Relaxed structures: PbFBr

In PbFBr, one Br atom in 8 was replaced by S, Cl or Te. All runs used one cell of 24 atoms, in which the atoms and the lattice relaxed.

Cl substituting for Br in PbFBr (P4/nmm), 1 in 8, relaxed in PBEsol (Quantum ESPRESSO):
{"group": "I4mm", "cell": {"a": 8.259, "c": 15.049}, "sites": [["Br", "2a", 0, 0, 0.8236], ["Br", "4b", 0, 0.5, 0.323], ["Br", "8c", 0.2479, 0.2479, 0.1775], ["Cl", "2a", 0, 0, 0.3321], ["F", "8d", 0, 0.2493, 0.5006], ["F", "8d", 0, 0.2506, 0.9986], ["Pb", "2a", 0, 0, 0.0942], ["Pb", "2a", 0, 0, 0.5981], ["Pb", "4b", 0, 0.5, 0.0967], ["Pb", "8c", 0.2474, 0.2474, 0.4014]]}

Te substituting for Br in PbFBr (P4/nmm), 1 in 8, spin-polarized, relaxed in PBEsol (Quantum ESPRESSO):
{"group": "I4mm", "cell": {"a": 8.296, "c": 15.285}, "sites": [["Br", "2a", 0, 0, 0.8241], ["Br", "4b", 0, 0.5, 0.326], ["Br", "8c", 0.249, 0.249, 0.1776], ["F", "8d", 0, 0.248, 0.5017], ["F", "8d", 0, 0.2525, 0.0014], ["Pb", "2a", 0, 0, 0.087], ["Pb", "2a", 0, 0, 0.5992], ["Pb", "4b", 0, 0.5, 0.0946], ["Pb", "8c", 0.2488, 0.2488, 0.4014], ["Te", "2a", 0, 0, 0.3203]]}
